Relaxed structures: MgBeAsH

In MgBeAsH, a fraction x of the Mg atoms was replaced by Zn. Every composition used one cell of 12 atoms with 3 of these sites, and the atoms and the lattice relaxed.

MgBeAsH (P3m1), relaxed in PBEsol (our DFT code):
{"group": "P3m1", "cell": {"a": 3.687, "c": 4.324}, "sites": [["As", "1c", "2/3", "1/3", 0.4284], ["Be", "1b", "1/3", "2/3", 0.5754], ["H", "1b", "1/3", "2/3", 0.9132], ["Mg", "1a", 0, 0, 0.9963]]}

MgBeAsH (P3m1), relaxed in SOGGA (VASP):
{"group": "P3m1", "cell": {"a": 3.686, "c": 4.284}, "sites": [["As", "1c", "2/3", "1/3", 0.4287], ["Be", "1b", "1/3", "2/3", 0.5761], ["H", "1b", "1/3", "2/3", 0.9187], ["Mg", "1a", 0, 0, 0.9898]]}

Mg2ZnBe3As3H3 (R3), unstable to distortion according to a learned potential, relaxed in SOGGA (VASP):
{"group": "R3", "cell": {"a": 6.329, "c": 12.941}, "sites": [["As", "9b", 0.0044, 0.6772, 0.1398], ["Be", "9b", 0.0109, 0.3397, 0.5266], ["H", "9b", 0.0017, 0.3433, 0.3063], ["Mg", "3a", 0, 0, 0.3242], ["Mg", "3a", 0, 0, 0.6642], ["Zn", "3a", 0, 0, 0.0067]]}

Mg2ZnBe3As3H3 (R3), unstable to distortion according to a learned potential, relaxed in r2SCAN (our DFT code):
{"group": "R3", "cell": {"a": 6.409, "c": 13.839}, "sites": [["As", "9b", 0.0054, 0.6675, 0.4696], ["Be", "9b", 0.002, 0.34, 0.8551], ["H", "9b", 0.0311, 0.3388, 0.2926], ["Mg", "3a", 0, 0, 0.3392], ["Mg", "3a", 0, 0, 0.6718], ["Zn", "3a", 0, 0, 0.0504]]}

Mg2ZnBe3As3H3 (R3), unstable to distortion according to a learned potential, relaxed in HSE06 (our DFT code):
{"group": "R3", "cell": {"a": 6.398, "c": 13.595}, "sites": [["As", "9b", 0.0015, 0.6651, 0.4716], ["Be", "9b", 0.0038, 0.3341, 0.1891], ["H", "9b", 0.0272, 0.3442, 0.2954], ["Mg", "3a", 0, 0, 0.3342], ["Mg", "3a", 0, 0, 0.6705], ["Zn", "3a", 0, 0, 0.0405]]}

MgZn2Be3As3H3 (R3), unstable to distortion according to a learned potential, relaxed in SOGGA (VASP):
{"group": "R3", "cell": {"a": 6.259, "c": 13.008}, "sites": [["As", "9b", 0.0199, 0.6763, 0.8034], ["Be", "9b", 0.0082, 0.3203, 0.5291], ["H", "9b", 0.0496, 0.3723, 0.3076], ["Mg", "3a", 0, 0, 0.3236], ["Zn", "3a", 0, 0, 0.6757], ["Zn", "3a", 0, 0, 0.9938]]}

MgZn2Be3As3H3 (R3), unstable to distortion according to a learned potential, relaxed in r2SCAN (our DFT code):
{"group": "R3", "cell": {"a": 6.358, "c": 13.644}, "sites": [["As", "9b", 0.0098, 0.6764, 0.8026], ["Be", "9b", 0.0135, 0.3459, 0.1898], ["H", "9b", 0.0632, 0.3758, 0.295], ["Mg", "3a", 0, 0, 0.3338], ["Zn", "3a", 0, 0, 0.0324], ["Zn", "3a", 0, 0, 0.685]]}

MgZn2Be3As3H3 (R3), unstable to distortion according to a learned potential, relaxed in HSE06 (our DFT code):
{"group": "R3", "cell": {"a": 6.355, "c": 13.496}, "sites": [["As", "9b", 0.011, 0.6755, 0.8043], ["Be", "9b", 0.0006, 0.3204, 0.5236], ["H", "9b", 0.058, 0.3726, 0.297], ["Mg", "3a", 0, 0, 0.3288], ["Zn", "3a", 0, 0, 0.0258], ["Zn", "3a", 0, 0, 0.684]]}

ZnBeAsH (P3m1), relaxed in PBEsol (our DFT code):
{"group": "P3m1", "cell": {"a": 3.559, "c": 4.365}, "sites": [["As", "1c", "2/3", "1/3", 0.4004], ["Be", "1b", "1/3", "2/3", 0.5995], ["H", "1b", "1/3", "2/3", 0.9316], ["Zn", "1a", 0, 0, 0.9817]]}

ZnBeAsH (P3m1), relaxed in SOGGA (VASP):
{"group": "P3m1", "cell": {"a": 3.554, "c": 4.298}, "sites": [["As", "1c", "2/3", "1/3", 0.4013], ["Be", "1b", "1/3", "2/3", 0.6022], ["H", "1b", "1/3", "2/3", 0.9421], ["Zn", "1a", 0, 0, 0.9677]]}

ZnBeAsH (P3m1), relaxed in r2SCAN (our DFT code):
{"group": "P3m1", "cell": {"a": 3.608, "c": 4.611}, "sites": [["As", "1c", "2/3", "1/3", 0.608], ["Be", "1b", "1/3", "2/3", 0.4214], ["H", "1b", "1/3", "2/3", 0.1092], ["Zn", "1a", 0, 0, 0.9481]]}

ZnBeAsH (P3m1), relaxed in HSE06 (our DFT code):
{"group": "P3m1", "cell": {"a": 3.609, "c": 4.574}, "sites": [["As", "1c", "2/3", "1/3", 0.3978], ["Be", "1b", "1/3", "2/3", 0.5786], ["H", "1b", "1/3", "2/3", 0.8948], ["Zn", "1a", 0, 0, 0.0421]]}
